Relaxed structures: La2O3

In La2O3, every La atom was replaced by Sc or Y. Each began in the structure of La2O3, and the atoms and the lattice relaxed within its symmetry.

La2O3 (P-3m1), relaxed in PBE (CP2K):
{"group": "P-3m1", "cell": {"a": 3.955, "c": 6.219}, "sites": [["La", "2d", "1/3", "2/3", 0.2479], ["O", "1a", 0, 0, 0], ["O", "2d", "1/3", "2/3", 0.6452]]}

Sc2O3 (P-3m1), relaxed in PBEsol (VASP):
{"group": "P-3m1", "cell": {"a": 3.362, "c": 5.55}, "sites": [["O", "1a", 0, 0, 0], ["O", "2d", "1/3", "2/3", 0.6472], ["Sc", "2d", "1/3", "2/3", 0.2488]]}

Y2O3 (P-3m1), held on the lattice of La2O3, relaxed in PBEsol (VASP):
{"group": "P-3m1", "cell": {"a": 3.905, "c": 6.036}, "sites": [["O", "1a", 0, 0, 0], ["O", "2d", "1/3", "2/3", 0.6431], ["Y", "2d", "1/3", "2/3", 0.2609]]}

Y2O3 (P-3m1), held on the lattice of La2O3, relaxed in PBE (CP2K):
{"group": "P-3m1", "cell": {"a": 3.955, "c": 6.219}, "sites": [["O", "1a", 0, 0, 0], ["O", "2d", "1/3", "2/3", 0.6411], ["Y", "2d", "1/3", "2/3", 0.2635]]}
